Na2Fe2C2O7 (P-31c)

The starting structure is that of Na2Al2B2O7 (P-31c), with Al replaced by Fe, and B replaced by C.

Method
VASP relaxed the atoms and the lattice in PBE+U, with PBE PAW potentials (C, O, Na_pv, Fe_pv), a 520 eV cutoff, Gaussian smearing of 0.05 eV, U = 5.3 eV on Fe d and 5×5×2 k-points along the computed cell's own vectors. r2SCAN was run once at that geometry, with no U, from the same starting spins. The spins are collinear and spin–orbit coupling is left out, so no moment has an orbital part. An atom's moment is the part within a sphere round it, so the atoms' moments needn't add up to the cell's. In a test, such moments on V to Ni lay typically 0.2 to 0.4 μB from measured ordered moments. In a test, a search of spin orders like the one below ended with antiparallel spins for three in four known antiferromagnets, and with parallel ones for seven in eight ferromagnets.

Computing times, on virtual CPUs of a shared Intel Xeon server
Method | k-points | Work | Runs | Total CPU time
PBE+U (VASP) | 5×5×2 | 1 cell of 26 atoms, relaxed | 5 | 2.4 h
r2SCAN (VASP) | 5×5×2 | 1 cell of 26 atoms, fixed geometry | 1 | 52 min
A total includes any relaxation, mostly from another method's geometry, and further runs for band edges, spin states, other properties or references, whose cells and meshes can differ.

A machine-learned potential finds that the relaxed structure, once disturbed, distorts and gains about 8 meV per atom or more. The PBE+U formation energy is against the pure elements, each relaxed by the same method but with no U on Fe. It includes the fitted corrections of Wang et al. (2021) that the Materials Project uses: −0.687 eV for each O and −2.256 eV for each Fe. In a test on known compounds, such values lay typically 0.05 eV per atom from measured enthalpies, and over 0.18 in one case of ten. It doesn't show whether the crystal is stable against other compounds.

Structure
The crystal is trigonal (P-31c). Its 26-atom cell in extended XYZ format, in Å:
26
Lattice="5.0089 0 0 -2.5045 4.3379 0 0 0 16.1831" pbc="T T T"
C 2.504 1.446 14.594
C 0 2.892 6.502
C 0 2.892 1.589
C 2.504 1.446 9.681
O 3.033 2.632 14.593
O 1.741 0.395 9.682
O 3.796 1.311 9.682
O 0.529 1.706 6.501
O -1.292 3.027 6.501
O 3.268 0.395 14.593
O 1.292 3.027 1.59
O -0.529 1.706 1.59
O -0.763 3.943 1.59
O 1.976 2.632 9.682
O 1.213 1.311 14.593
O 0.763 3.943 6.501
O 2.504 1.446 4.046
O 0 2.892 12.137
Na 0 0 4.046
Na 0 0 8.092
Na 0 0 0
Na 0 0 12.137
Fe 0 2.892 10.268
Fe 2.504 1.446 2.177
Fe 0 2.892 14.006
Fe 2.504 1.446 5.915

Spin moments in μB, in the same order of atoms:
PBE+U: 0.00 0.00 0.00 0.00 0.02 0.02 0.02 0.02 0.02 0.02 0.02 0.02 0.02 0.02 0.02 0.02 0.26 0.26 0.00 0.00 0.00 0.00 3.66 3.66 3.66 3.66
r2SCAN: 0.01 0.01 0.01 0.01 0.04 0.04 0.04 0.04 0.04 0.04 0.04 0.04 0.04 0.04 0.04 0.04 0.30 0.30 0.00 0.00 0.00 0.00 3.54 3.54 3.54 3.54

Results
Property | Method and value
Net spin moment of the 26-atom cell | PBE+U gives 16.00 μB, r2SCAN gives 16.00 μB
Formation energy | PBE+U gives −1.671 eV/atom
Volume | PBE+U gives 13.52 Å³ per atom

In PBE+U the state given has parallel spins, and a gap at the computed k-points. Its spins started with sizes of 5 μB on Fe. The crystal was first relaxed from a start with parallel spins, and two other patterns of signs were then tried at that geometry. The first state is the one given. The nearest other had antiparallel spins that cancel, and lay within 1 meV per atom of Fe of it, above or below. So small a difference leaves the true order open. The relaxation kept the symmetry of the atoms and their starting spins. Any distortions of under 0.02 Å were then averaged out.